Relaxed structures: MnGe4Se5

In MnGe4Se5, every Se atom was replaced by S or Te. Each began in the structure of MnGe4Se5, and the atoms and the lattice relaxed within its symmetry.

MnGe4Se5 (I4), spin-polarized, not the ground state, relaxed in PBEsol (our DFT code):
{"group": "I4", "cell": {"a": 8.723, "c": 5.529}, "sites": [["Ge", "8c", 0.1013, 0.2984, 0.4998], ["Mn", "2a", 0, 0, 0.0086], ["Se", "2a", 0, 0, 0.5132], ["Se", "8c", 0.0956, 0.2903, 0.016]]}

MnGe4Se5 (I4), spin-polarized, not the ground state, relaxed in N12 (VASP):
{"group": "I4", "cell": {"a": 8.752, "c": 5.637}, "sites": [["Ge", "8c", 0.1093, 0.2925, 0.4841], ["Mn", "2a", 0, 0, 0.9973], ["Se", "2a", 0, 0, 0.5295], ["Se", "8c", 0.0979, 0.284, 0.0305]]}

MnGe4Se5 (I4), spin-polarized, not the ground state, relaxed in r2SCAN (our DFT code):
{"group": "I4", "cell": {"a": 8.884, "c": 5.71}, "sites": [["Ge", "8c", 0.1102, 0.2924, 0.4823], ["Mn", "2a", 0, 0, 0.0014], ["Se", "2a", 0, 0, 0.5236], ["Se", "8c", 0.0998, 0.2875, 0.0328]]}

MnGe4Se5 (I4), spin-polarized, not the ground state, relaxed in HISS (our DFT code):
{"group": "I4", "cell": {"a": 8.957, "c": 5.736}, "sites": [["Ge", "8c", 0.1161, 0.2874, 0.4791], ["Mn", "2a", 0, 0, 0.9998], ["Se", "2a", 0, 0, 0.5234], ["Se", "8c", 0.1053, 0.2844, 0.0364]]}

MnGe4S5 (I4), spin-polarized, not the ground state, relaxed in r2SCAN (our DFT code):
{"group": "I4", "cell": {"a": 8.647, "c": 5.543}, "sites": [["Ge", "8c", 0.1155, 0.2869, 0.4764], ["Mn", "2a", 0, 0, 0.9897], ["S", "2a", 0, 0, 0.5278], ["S", "8c", 0.1108, 0.2733, 0.0405]]}

MnGe4S5 (I4), spin-polarized, not the ground state, relaxed in HISS (our DFT code):
{"group": "I4", "cell": {"a": 8.761, "c": 5.55}, "sites": [["Ge", "8c", 0.1172, 0.2836, 0.4734], ["Mn", "2a", 0, 0, 0.9913], ["S", "2a", 0, 0, 0.5249], ["S", "8c", 0.1193, 0.2681, 0.0438]]}

MnGe4Te5 (I4), spin-polarized, not the ground state, relaxed in N12 (VASP):
{"group": "I4", "cell": {"a": 9.234, "c": 5.923}, "sites": [["Ge", "8c", 0.0988, 0.299, 0.4847], ["Mn", "2a", 0, 0, 0.0395], ["Te", "2a", 0, 0, 0.5237], ["Te", "8c", 0.0957, 0.2898, 0.0207]]}

MnGe4Te5 (I4), spin-polarized, not the ground state, relaxed in r2SCAN (our DFT code):
{"group": "I4", "cell": {"a": 9.408, "c": 6.035}, "sites": [["Ge", "8c", 0.1015, 0.298, 0.486], ["Mn", "2a", 0, 0, 0.0096], ["Te", "2a", 0, 0, 0.521], ["Te", "8c", 0.0969, 0.2946, 0.0276]]}

MnGe4Te5 (I4), spin-polarized, not the ground state, relaxed in HISS (our DFT code):
{"group": "I4", "cell": {"a": 9.415, "c": 6.045}, "sites": [["Ge", "8c", 0.1054, 0.2958, 0.4841], ["Mn", "2a", 0, 0, 0.0043], ["Te", "2a", 0, 0, 0.5197], ["Te", "8c", 0.0983, 0.2965, 0.0312]]}

MnGe4S5 (I4), held on the lattice of MnGe4Se5, spin-polarized, relaxed in PBEsol (our DFT code):
{"group": "I4", "cell": {"a": 8.723, "c": 5.529}, "sites": [["Ge", "8c", 0.1161, 0.2861, 0.4803], ["Mn", "2a", 0, 0, 0.9839], ["S", "2a", 0, 0, 0.5321], ["S", "8c", 0.1073, 0.271, 0.037]]}

MnGe4S5 (I4), held on the lattice of MnGe4Se5, spin-polarized, relaxed in r2SCAN (our DFT code):
{"group": "I4", "cell": {"a": 8.877, "c": 5.703}, "sites": [["Ge", "8c", 0.1163, 0.2808, 0.4688], ["Mn", "2a", 0, 0, 0.9813], ["S", "2a", 0, 0, 0.5359], ["S", "8c", 0.1209, 0.2601, 0.0482]]}

MnGe4S5 (I4), held on the lattice of MnGe4Se5, spin-polarized, relaxed in HISS (our DFT code):
{"group": "I4", "cell": {"a": 8.952, "c": 5.735}, "sites": [["Ge", "8c", 0.1168, 0.279, 0.4663], ["Mn", "2a", 0, 0, 0.9805], ["S", "2a", 0, 0, 0.5318], ["S", "8c", 0.1271, 0.2579, 0.0519]]}
